Relaxed structures: RuAl

Biaxial strain was applied to RuAl in the (001) plane. Positive strain is tensile. The atoms and the rest of the lattice relaxed, so that the only stress is the imposed one.

RuAl (Pm-3m), +1% biaxial strain in the (001) plane, relaxed in PBEsol (VASP):
{"group": "P4/mmm", "cell": {"a": 3.006, "c": 2.948}, "sites": [["Al", "1a", 0, 0, 0], ["Ru", "1d", 0.5, 0.5, 0.5]]}

RuAl (Pm-3m), +2% biaxial strain in the (001) plane, relaxed in PBEsol (VASP):
{"group": "P4/mmm", "cell": {"a": 3.036, "c": 2.921}, "sites": [["Al", "1a", 0, 0, 0], ["Ru", "1d", 0.5, 0.5, 0.5]]}

RuAl (Pm-3m), +2% biaxial strain in the (001) plane, other dimensions held, relaxed in PBEsol (VASP):
{"group": "P4/mmm", "cell": {"a": 3.036, "c": 2.976}, "sites": [["Al", "1a", 0, 0, 0], ["Ru", "1d", 0.5, 0.5, 0.5]]}
